Relaxed structures: Ge3Si5

One point defect at a time was put into Ge3Si5: Ge vacancy (site 1 of 3); Si interstitial; Xe interstitial. The perfect cell has 32 atoms. Its lattice was held, and the atoms relaxed.

Ge3Si5 (Pm), relaxed in PBEsol (GPAW):
{"group": "Pm", "cell": {"a": 6.756, "b": 3.916, "c": 6.763, "beta": 109.35}, "sites": [["Ge", "1a", 0.1297, 0, 0.3764], ["Ge", "1a", 0.7454, 0, 0.2485], ["Ge", "1b", 0.7498, 0.5, 0.7502], ["Si", "1a", 0.2514, 0, 0.7545], ["Si", "1a", 0.6205, 0, 0.8734], ["Si", "1b", 0.1298, 0.5, 0.8765], ["Si", "1b", 0.2527, 0.5, 0.247], ["Si", "1b", 0.6206, 0.5, 0.3736]]}

A neutral Si interstitial in Ge3Si5 (Pm), 32-atom cell, relaxed in PBEsol (GPAW):
33
Lattice="0 7.8322 0 -4.5162 -3.9161 -6.3798 -9.0088 0 6.3631" pbc="T T T"
Ge -6.792 3.916 -4.76
Ge -6.822 0 -4.729
Si -4.51 0 -4.002
Si -4.549 3.916 -3.963
Si -7.914 -1.974 -3.943
Si -7.914 1.974 -3.943
Si -11.15 3.916 -1.678
Si -7.873 -1.928 -1.605
Si -4.544 0 -1.618
Si -7.873 1.928 -1.605
Si -4.726 3.916 -1.641
Si -12.318 -2.077 -0.856
Si -12.318 2.077 -0.856
Si -5.663 -1.921 -0.823
Ge -9.051 0 -0.796
Ge -2.265 0 -0.822
Si -5.663 1.921 -0.823
Ge -8.925 3.916 -0.806
Ge -2.452 3.916 -0.848
Ge -12.353 -2.001 1.616
Ge -12.353 2.001 1.616
Ge -5.639 1.963 1.594
Ge -8.993 3.916 1.632
Ge -5.639 5.869 1.594
Ge -9.019 0 1.656
Si -6.748 0 2.377
Si -10.1 1.975 2.442
Si -6.754 3.916 2.423
Si -10.1 5.857 2.442
Si -10.089 1.959 4.771
Si -6.8 3.916 4.765
Si -10.089 5.873 4.771
Si -8.978 3.916 6.113

A neutral Xe interstitial in Ge3Si5 (Pm), 32-atom cell, relaxed in PBEsol (GPAW):
33
Lattice="0 7.8322 0 -4.5162 -3.9161 -6.3798 -9.0088 0 6.3631" pbc="T T T"
Ge -6.775 -3.89 -4.757
Ge -3.418 -1.576 -4.727
Ge -6.778 0.028 -4.743
Ge -3.398 2.203 -4.569
Si -7.925 -1.959 -3.95
Si -7.906 1.953 -3.953
Si -4.527 4.191 -3.985
Si -4.575 0.254 -3.799
Si -4.666 3.97 -1.665
Si -7.926 -2.188 -1.619
Si -7.726 1.74 -1.612
Si -1.207 2.43 -1.556
Si -1.292 6.143 -1.607
Si -4.54 0.057 -1.519
Si -5.691 -1.956 -0.937
Ge -8.864 -0.196 -0.764
Ge -2.253 0.326 -0.81
Si -5.593 1.951 -0.785
Ge -8.977 3.571 -0.823
Ge -2.508 4.237 -0.801
Ge -5.557 5.596 1.389
Ge -5.653 1.678 1.616
Ge -9.023 3.944 1.61
Ge -8.98 0.016 1.687
Si -6.706 -0.428 2.349
Si -6.718 3.694 2.268
Si -10.172 -1.897 2.416
Si -10.111 2.033 2.492
Si -6.422 4.045 4.528
Si -6.379 6.355 4.483
Xe -7.38 1.076 4.969
Si -8.276 5.856 5.846
Si -8.347 3.528 5.873
